Relaxed structures: Hf3Nb2Mo3N8

A uniaxial stress strained Hf3Nb2Mo3N8 along [100]. Positive strain is tensile. Indices refer to the conventional cell of the ordered crystal (Pm). The atoms and the rest of the lattice relaxed, so that the only stress is the imposed one.

Hf3Nb2Mo3N8 (Pm), -1.5% uniaxial strain along [100], relaxed in PBEsol (Quantum ESPRESSO):
{"group": "Pm", "cell": {"a": 4.979, "b": 2.959, "c": 11.514, "beta": 90.02}, "sites": [["Hf", "1a", 0.9992, 0, 0.2492], ["Hf", "1b", 0.4976, 0.5, 0.9975], ["Hf", "1b", 0.5012, 0.5, 0.2522], ["Mo", "1a", 0.0008, 0, 0.9972], ["Mo", "1b", 0.496, 0.5, 0.5032], ["Mo", "1b", 0.5048, 0.5, 0.7485], ["N", "1a", 0.3377, 0, 0.8697], ["N", "1a", 0.3395, 0, 0.3806], ["N", "1a", 0.6596, 0, 0.6261], ["N", "1a", 0.6667, 0, 0.121], ["N", "1b", 0.1586, 0.5, 0.1211], ["N", "1b", 0.1654, 0.5, 0.628], ["N", "1b", 0.8362, 0.5, 0.3812], ["N", "1b", 0.8421, 0.5, 0.8722], ["Nb", "1a", 0.0027, 0, 0.5023], ["Nb", "1a", 0.9921, 0, 0.7501]]}

Hf3Nb2Mo3N8 (Pm), +1.5% uniaxial strain along [100], relaxed in PBEsol (Quantum ESPRESSO):
{"group": "Pm", "cell": {"a": 5.13, "b": 2.927, "c": 11.458, "beta": 90.03}, "sites": [["Hf", "1a", 0.9986, 0, 0.2491], ["Hf", "1b", 0.4965, 0.5, 0.9973], ["Hf", "1b", 0.5009, 0.5, 0.2524], ["Mo", "1a", 0.0001, 0, 0.9969], ["Mo", "1b", 0.4955, 0.5, 0.5037], ["Mo", "1b", 0.5056, 0.5, 0.7483], ["N", "1a", 0.3334, 0, 0.8701], ["N", "1a", 0.3342, 0, 0.3798], ["N", "1a", 0.6671, 0, 0.6258], ["N", "1a", 0.6703, 0, 0.1213], ["N", "1b", 0.1623, 0.5, 0.1214], ["N", "1b", 0.1729, 0.5, 0.6283], ["N", "1b", 0.8305, 0.5, 0.3805], ["N", "1b", 0.8364, 0.5, 0.873], ["Nb", "1a", 0.0043, 0, 0.5022], ["Nb", "1a", 0.9914, 0, 0.7499]]}

Hf3Nb2Mo3N8 (Pm), +3% uniaxial strain along [100], relaxed in PBEsol (Quantum ESPRESSO):
{"group": "Pm", "cell": {"a": 5.206, "b": 2.915, "c": 11.422, "beta": 90.06}, "sites": [["Hf", "1a", 0.9982, 0, 0.2492], ["Hf", "1b", 0.4954, 0.5, 0.9971], ["Hf", "1b", 0.5015, 0.5, 0.2525], ["Mo", "1a", 0.0006, 0, 0.9969], ["Mo", "1b", 0.4912, 0.5, 0.5041], ["Mo", "1b", 0.5076, 0.5, 0.7481], ["N", "1a", 0.3317, 0, 0.8698], ["N", "1a", 0.3322, 0, 0.379], ["N", "1a", 0.6703, 0, 0.625], ["N", "1a", 0.672, 0, 0.1214], ["N", "1b", 0.1643, 0.5, 0.1216], ["N", "1b", 0.1754, 0.5, 0.6293], ["N", "1b", 0.8284, 0.5, 0.3808], ["N", "1b", 0.8339, 0.5, 0.8735], ["Nb", "1a", 0.0089, 0, 0.5022], ["Nb", "1a", 0.9884, 0, 0.7498]]}

Hf3Nb2Mo3N8 (Pm), +3% uniaxial strain along [100], other dimensions held, relaxed in PBEsol (Quantum ESPRESSO):
{"group": "Pm", "cell": {"a": 5.206, "b": 2.943, "c": 11.485, "beta": 90.02}, "sites": [["Hf", "1a", 0.9983, 0, 0.2491], ["Hf", "1b", 0.495, 0.5, 0.997], ["Hf", "1b", 0.5021, 0.5, 0.2526], ["Mo", "1a", 0.001, 0, 0.9969], ["Mo", "1b", 0.4883, 0.5, 0.5041], ["Mo", "1b", 0.5089, 0.5, 0.748], ["N", "1a", 0.3328, 0, 0.8698], ["N", "1a", 0.334, 0, 0.3788], ["N", "1a", 0.6685, 0, 0.6247], ["N", "1a", 0.6707, 0, 0.1214], ["N", "1b", 0.1634, 0.5, 0.1217], ["N", "1b", 0.1731, 0.5, 0.6296], ["N", "1b", 0.8308, 0.5, 0.381], ["N", "1b", 0.8353, 0.5, 0.8734], ["Nb", "1a", 0.0115, 0, 0.5021], ["Nb", "1a", 0.9862, 0, 0.7498]]}
